CsAgTeCl6 (P312)

The starting structure is a calculated one from the Alexandria database (agm005099057).

Our DFT code relaxed the cell in PBEsol, with our DFT code's soft PAW datasets, plane waves to 420 eV, Gaussian smearing of 0.02 eV. That geometry also served for the hybrid HSE06 (our DFT code) and r2SCAN (VASP). A copy was also relaxed with the machine-learned potential SevenNet-l3i5.

Computing times, on virtual CPUs of a shared AMD EPYC server
Method | k-points | One run
PBEsol (our DFT code) | 4×4×4 | 31 s on 1 CPU
r2SCAN (VASP) | 4×4×4 | not given
HISS (our DFT code) | 3×3×3 | 1.8 min on 1 CPU
HSE06 (our DFT code) | 3×3×3 | 83 s on 1 CPU
SevenNet-l3i5 | n/a | under 1 s on 1 CPU
One run is the wall time to compute the 9-atom cell from scratch, at fixed geometry with those k-points, plus any analysis of its bands, orbitals and charges, which differs between methods. Semilocal runs correct the energies, forces and stresses of HISS (our DFT code) and HSE06 (our DFT code) for a coarse k-mesh, and a single run's time leaves them out.

Spin-orbit coupling is left out of the properties listed below, though the crystal holds Te. The HSE06 k-mesh is coarse, which can put its gap about 0.05 eV off.

Property | Method and value
Band gap (eV) | PBEsol gives 2.43, HSE06 gives 3.74, r2SCAN gives 2.73
Formation energy (eV/atom) | PBEsol gives −0.960, SevenNet-l3i5 gives −0.960
Volume per atom (Å³) | PBEsol gives 34.61, SevenNet-l3i5 gives 36.99
Bulk modulus (GPa) | PBEsol gives 13, SevenNet-l3i5 gives 9
Shear modulus (GPa) | PBEsol gives 4, SevenNet-l3i5 gives 2
Debye temperature from elasticity (K) | PBEsol gives 113, SevenNet-l3i5 gives 90

In PBEsol the gap is nearly direct; the valence edge is mainly Ag d and Cl p; the conduction edge is mainly Te p and Cl p.

At 0 K, PBEsol finds no imaginary vibration at the zone centre.

data_CsAgTeCl6
_symmetry_space_group_name_H-M 'P312'
_symmetry_Int_Tables_number 149
_cell_length_a 6.926
_cell_length_b 6.926
_cell_length_c 7.496
_cell_angle_alpha 90
_cell_angle_beta 90
_cell_angle_gamma 120
loop_
_atom_site_label
_atom_site_fract_x
_atom_site_fract_y
_atom_site_fract_z
Cl1 0.0167 0.3812 0.3043
Ag1 0.6667 0.3333 0.5
Te1 0.3333 0.6667 0.5
Cs1 0 0 0

Cs has 6 Cl at 3.45 Å; Ag has 6 Cl at 2.71 Å; Te has 6 Cl at 2.56 Å.